Crystal record: TaW4Mo4 (I4/mmm)

The starting structure is a calculated one from the Alexandria database (agm006051747).

How was it computed?
Structure relaxed by r2SCAN in our DFT code. Also run on that structure: the hybrid HSE06 (our DFT code). Relaxed separately: PBEsol (our DFT code) and the machine-learned potential PET-OMat-S.

Computing times, on virtual CPUs of a shared AMD EPYC server
Method | k-points | One run
r2SCAN (our DFT code) | 10×10×10 | 1.9 min on 1 CPU
r2SCAN (VASP) | 10×10×10 | not given
PBEsol (our DFT code) | 10×10×10 | 76 s on 1 CPU
r2SCAN+SOC (our DFT code) | 10×10×10 | 62 s on 4 CPUs
HSE06 (our DFT code) | 10×10×10 | 53 s on 16 CPUs
HSE12s (our DFT code) | 10×10×10 | 66 s on 16 CPUs
PET-OMat-S | n/a | under 1 s on 1 CPU
One run is the wall time to compute the 9-atom cell from scratch, at fixed geometry with those k-points, plus any analysis of its bands, orbitals and charges, which differs between methods.

HSE06 tends to make a metal's bands too wide and its moments too large, so a GGA is often nearer to measurement. The density of states is a broadened average over interpolated bands, and can be 20% or more from the value at the Fermi level itself.

Where are the atoms?
data_TaW4Mo4
_symmetry_space_group_name_H-M 'I4/mmm'
_symmetry_Int_Tables_number 139
_cell_length_a 9.522
_cell_length_b 9.522
_cell_length_c 3.172
_cell_angle_alpha 90
_cell_angle_beta 90
_cell_angle_gamma 90
loop_
_atom_site_label
_atom_site_fract_x
_atom_site_fract_y
_atom_site_fract_z
Mo1 0.3312 0.3312 0
Ta1 0 0 0
W1 0 0.3338 0

What does the calculation predict?
Property | r2SCAN | HSE06 | PBEsol | PET-OMat-S
Formation energy (eV/atom) | −0.070 | n/a | −0.069 | −0.072
Volume per atom (Å³) | 15.98 | n/a | 15.70 | 16.19
Bulk modulus (GPa) | n/a | n/a | 293 | 266
Density of states at E_F (states/eV per atom) | 0.44 | 0.36 | 0.48 | n/a
Shear modulus (GPa) | n/a | n/a | 141 | 124
Debye temperature from elasticity (K) | n/a | n/a | 403 | 381
Highest phonon at Γ (cm⁻¹) | n/a | n/a | 276 | 265

It has no band gap in r2SCAN, and the states at the Fermi level are mainly W d and Mo d. It has none in HSE06 or HSE12s either.

What is known of its stability?
At 0 K, PBEsol finds no imaginary vibration at the zone centre.